Relaxed structures: GaAl3N2P2

In GaAl3N2P2, every Ga atom was replaced by B or In. Each began in the structure of GaAl3N2P2, and the atoms and the lattice relaxed within its symmetry.

InAl3N2P2 (Pm), relaxed in PBE (VASP):
{"group": "Pm", "cell": {"a": 5.926, "b": 3.52, "c": 6.241, "beta": 92.39}, "sites": [["Al", "1a", 0.025, 0, 0.2954], ["Al", "1a", 0.5402, 0, 0.7078], ["Al", "1b", 0.9634, 0.5, 0.8628], ["In", "1b", 0.4569, 0.5, 0.1287], ["N", "1b", 0.0849, 0.5, 0.155], ["N", "1b", 0.6389, 0.5, 0.824], ["P", "1a", 0.1337, 0, 0.6764], ["P", "1a", 0.637, 0, 0.35]]}

InAl3N2P2 (Pm), held on the lattice of GaAl3N2P2, relaxed in PBE (VASP):
{"group": "Pm", "cell": {"a": 5.708, "b": 3.494, "c": 6.101, "beta": 90.5}, "sites": [["Al", "1a", 0.0285, 0, 0.2933], ["Al", "1a", 0.5424, 0, 0.7116], ["Al", "1b", 0.9648, 0.5, 0.8622], ["In", "1b", 0.4584, 0.5, 0.1331], ["N", "1b", 0.0817, 0.5, 0.155], ["N", "1b", 0.6366, 0.5, 0.8221], ["P", "1a", 0.1331, 0, 0.6725], ["P", "1a", 0.6343, 0, 0.3504]]}
